Relaxed structures: HfZr2O6

In HfZr2O6, every Zr atom was replaced by Ti or Sn. Each began in the structure of HfZr2O6, and the atoms and the lattice relaxed within its symmetry.

HfTi2O6 (I4/mmm), unstable to distortion according to a learned potential, relaxed in PBEsol (VASP):
{"group": "I4/mmm", "cell": {"a": 3.443, "c": 14.608}, "sites": [["Hf", "2b", 0, 0, 0.5], ["O", "4d", 0, 0.5, 0.25], ["O", "8g", 0, 0.5, 0.0869], ["Ti", "4e", 0, 0, 0.1686]]}

HfSn2O6 (I4/mmm), unstable to distortion according to a learned potential, relaxed in PBEsol (VASP):
{"group": "I4/mmm", "cell": {"a": 3.585, "c": 15.205}, "sites": [["Hf", "2b", 0, 0, 0.5], ["O", "4d", 0, 0.5, 0.25], ["O", "8g", 0, 0.5, 0.0824], ["Sn", "4e", 0, 0, 0.1663]]}

HfTi2O6 (I4/mmm), held on the lattice of HfZr2O6, relaxed in PBEsol (VASP):
{"group": "I4/mmm", "cell": {"a": 3.572, "c": 15.155}, "sites": [["Hf", "2b", 0, 0, 0.5], ["O", "4d", 0, 0.5, 0.25], ["O", "8g", 0, 0.5, 0.086], ["Ti", "4e", 0, 0, 0.1683]]}
